Relaxed structures: Rb2NaHgF6

In Rb2NaHgF6, one Rb atom in 6 was replaced by Cs or Ba. All runs used one cell of 30 atoms, in which the atoms and the lattice relaxed.

Rb2NaHgF6 (I4/m), relaxed in PBEsol:
{"group": "I4/m", "cell": {"a": 6.14, "c": 9.012}, "sites": [["F", "4e", 0, 0, 0.2504], ["F", "8h", 0.2055, 0.7195, 0.5], ["Hg", "2b", 0, 0, 0.5], ["Na", "2a", 0, 0, 0], ["Rb", "4d", 0, 0.5, 0.25]]}

Rb2NaHgF6 (I4/m), relaxed in HSE06:
{"group": "I4/m", "cell": {"a": 6.116, "c": 9.317}, "sites": [["F", "4e", 0, 0, 0.2443], ["F", "8h", 0.2001, 0.7256, 0.5], ["Hg", "2b", 0, 0, 0.5], ["Na", "2a", 0, 0, 0], ["Rb", "4d", 0, 0.5, 0.25]]}

Cs substituting for Rb in Rb2NaHgF6 (I4/m), 1 in 6, relaxed in PBEsol:
{"group": "I-4", "cell": {"a": 6.2, "c": 26.801}, "sites": [["Cs", "2c", 0, 0.5, 0.25], ["F", "4e", 0, 0, 0.0832], ["F", "4e", 0, 0, 0.2489], ["F", "4e", 0, 0, 0.4181], ["F", "8g", 0.2069, 0.7209, 0.5002], ["F", "8g", 0.2216, 0.732, 0.8337], ["F", "8g", 0.2282, 0.7394, 0.1636], ["Hg", "2b", 0, 0, 0.5], ["Hg", "4e", 0, 0, 0.1658], ["Na", "2a", 0, 0, 0], ["Na", "4e", 0, 0, 0.3336], ["Rb", "2d", 0, 0.5, 0.75], ["Rb", "4f", 0, 0.5, 0.0831], ["Rb", "4f", 0, 0.5, 0.5844]]}

Cs substituting for Rb in Rb2NaHgF6 (I4/m), 1 in 6, relaxed in r2SCAN:
{"group": "I-4", "cell": {"a": 6.175, "c": 26.887}, "sites": [["Cs", "2c", 0, 0.5, 0.25], ["F", "4e", 0, 0, 0.082], ["F", "4e", 0, 0, 0.2501], ["F", "4e", 0, 0, 0.4168], ["F", "8g", 0.2277, 0.7401, 0.5], ["F", "8g", 0.2369, 0.7479, 0.8351], ["F", "8g", 0.2441, 0.2446, 0.8356], ["Hg", "2b", 0, 0, 0.5], ["Hg", "4e", 0, 0, 0.1657], ["Na", "2a", 0, 0, 0], ["Na", "4e", 0, 0, 0.3337], ["Rb", "2d", 0, 0.5, 0.75], ["Rb", "4f", 0, 0.5, 0.0829], ["Rb", "4f", 0, 0.5, 0.5834]]}

Cs substituting for Rb in Rb2NaHgF6 (I4/m), 1 in 6, relaxed in HSE06:
{"group": "I-4", "cell": {"a": 6.164, "c": 27.89}, "sites": [["Cs", "2c", 0, 0.5, 0.25], ["F", "4e", 0, 0, 0.0804], ["F", "4e", 0, 0, 0.2514], ["F", "4e", 0, 0, 0.4152], ["F", "8g", 0.196, 0.7281, 0.5], ["F", "8g", 0.2217, 0.7449, 0.8345], ["F", "8g", 0.2278, 0.751, 0.1645], ["Hg", "2b", 0, 0, 0.5], ["Hg", "4e", 0, 0, 0.1656], ["Na", "2a", 0, 0, 0], ["Na", "4e", 0, 0, 0.3336], ["Rb", "2d", 0, 0.5, 0.75], ["Rb", "4f", 0, 0.5, 0.0845], ["Rb", "4f", 0, 0.5, 0.5851]]}

Ba substituting for Rb in Rb2NaHgF6 (I4/m), 1 in 6, relaxed in PBEsol:
30
Lattice="-6.2653 0.053 0.0306 0.053 -6.2447 -0.0172 -3.2258 3.1863 13.118" pbc="T T T"
Hg -3.092 -3.109 0.019
Na -6.254 0.052 0.037
F -1.78 -4.847 0.1
F -4.411 -1.389 0.075
F -4.969 -4.398 0.567
Ba -6.339 -3.003 2.214
F -2.79 -2.854 2.153
Rb -3.192 0.051 2.239
F -6.6 -0.29 2.264
F -4.749 -4.677 3.902
F -1.361 -4.307 4.098
F -5.013 -1.781 4.124
Na -3.19 -3.049 4.391
Hg -6.349 0.103 4.397
F -1.777 -1.267 4.71
Rb -6.32 -3.004 6.544
F -6.061 0.335 6.513
F -3.406 -3.308 6.589
Rb -3.214 0.079 6.745
F -7.876 -1.513 8.481
Hg -3.155 -3.072 8.75
F -4.72 -1.501 8.755
Na -6.309 0.084 8.764
F -7.907 1.653 8.782
F -4.714 1.637 9.094
Rb -6.293 -3.044 10.854
F -2.909 -2.832 10.91
Rb -3.141 0.032 10.903
F -6.538 -0.13 11.02
F -4.311 1.241 13.092

Ba substituting for Rb in Rb2NaHgF6 (I4/m), 1 in 6, relaxed in r2SCAN:
30
Lattice="-6.2488 0.0521 0.0314 0.052 -6.2426 -0.0181 -3.2187 3.1867 13.0939" pbc="T T T"
Na -6.19 -6.183 0.023
Hg -3.1 -3.102 0.01
F -1.718 -4.806 0.106
F -4.478 -1.407 0.088
F -4.946 -4.417 0.525
F -2.846 -2.883 2.149
Ba -6.319 -3 2.213
Rb -3.182 0.052 2.236
F -6.519 -0.232 2.259
F -4.721 -4.659 3.971
F -1.388 -4.349 4.1
F -4.95 -1.76 4.137
Na -3.173 -3.06 4.377
Hg -6.318 0.094 4.401
F -1.732 -1.341 4.613
F -6.105 0.28 6.523
F -3.328 -3.255 6.567
Rb -6.296 -3.016 6.558
Rb -3.19 0.067 6.68
F -7.853 -1.507 8.534
Hg -3.147 -3.069 8.732
F -4.713 -1.48 8.736
Na -6.296 0.081 8.752
F -7.882 1.637 8.773
F -4.724 1.651 8.983
Rb -6.263 -3.053 10.853
F -2.967 -2.88 10.896
Rb -3.157 0.043 10.887
F -6.48 -0.087 10.985
F -4.37 1.315 13.088

Ba substituting for Rb in Rb2NaHgF6 (I4/m), 1 in 6, relaxed in HSE06:
30
Lattice="-6.3234 0.1226 0.0264 0.1221 -6.3216 -0.0232 -3.2813 3.2734 13.1875" pbc="T T T"
Hg -3.091 -3.104 0.004
Na -6.322 0.126 0.047
F -1.742 -4.876 0.076
F -4.439 -1.35 0.062
F -4.989 -4.384 0.543
Ba -6.37 -2.961 2.197
F -2.782 -2.853 2.152
Rb -3.219 0.08 2.233
F -6.632 -0.208 2.305
F -4.678 -4.775 4.028
F -1.294 -4.34 4.141
F -5.035 -1.781 4.153
Na -3.167 -3.055 4.379
Hg -6.399 0.159 4.431
F -1.761 -1.253 4.744
Rb -6.335 -2.992 6.551
F -6.144 0.38 6.553
F -3.348 -3.254 6.651
Rb -3.254 0.133 6.724
F -8.012 -1.517 8.554
Hg -3.149 -3.056 8.783
F -4.763 -1.392 8.786
Na -6.372 0.168 8.816
F -7.979 1.725 8.8
F -4.723 1.84 9.061
F -2.951 -2.857 10.913
Rb -6.307 -2.976 10.956
Rb -3.158 0.081 10.994
F -6.588 -0.048 11.059
F -4.359 1.333 13.146
